Computed properties of HfScRu (Pmmm)

This crystal was built from Hf2Ru (P4/mmm) by making a 1 + 1 superlattice of Hf and Sc (110) planes.

The geometry is from r2SCAN (VASP, 450 eV cutoff) under symmetry constraints. Single-point runs followed with TASK (VASP). Values from PBEsol (VASP) and the machine-learned potential PET-OMAD-S follow a separate relaxation.

Computing times, on virtual CPUs of a shared Intel Xeon server
Method | k-points | One run
r2SCAN (VASP) | 7×7×3 | not given
r2SCAN (GPAW) | 7×7×3 | 9.4 min on 8 CPUs
PBEsol (VASP) | 7×7×3 | not given
rSCAN (VASP) | 7×7×3 | not given
TASK (VASP) | 7×7×3 | not given
PET-OMAD-S | n/a | under 1 s on 1 CPU
One run is the wall time to compute the 12-atom cell from scratch, at fixed geometry with those k-points, plus any analysis of its bands, orbitals and charges, which differs between methods.

TASK is a meta-GGA for band gaps, whose exchange depends strongly on the kinetic energy density, with LDA correlation. The density of states is a broadened average over interpolated bands, and can be 20% or more from the value at the Fermi level itself.

Formation energy (eV/atom): r2SCAN gives −0.485, PBEsol gives −0.429, PET-OMAD-S gives −0.435
Volume per atom (Å³): r2SCAN gives 18.73, PBEsol gives 18.14, PET-OMAD-S gives 18.23
Bulk modulus (GPa): PET-OMAD-S gives 110
Density of states within 0.4 eV of E_F (states/eV per atom): r2SCAN gives 0.76, PBEsol gives 0.80, TASK gives 0.69

It has no band gap in r2SCAN.

At 0 K, PET-OMAD-S finds no imaginary vibration in a supercell of 48 atoms.

The crystal is orthorhombic (Pmmm). Its primitive cell in extended XYZ format, in Å:
12
Lattice="0 4.5692 0 0 0 4.5884 10.7219 0 0" pbc="T T T"
Ru 9.098 2.285 0
Ru 9.093 0 2.294
Ru 1.624 2.285 0
Ru 1.629 0 2.294
Sc 0 0 0
Sc 5.361 2.285 0
Sc 7.562 0 0
Sc 3.159 0 0
Hf 0 2.285 2.294
Hf 5.361 0 2.294
Hf 7.578 2.285 2.294
Hf 3.144 2.285 2.294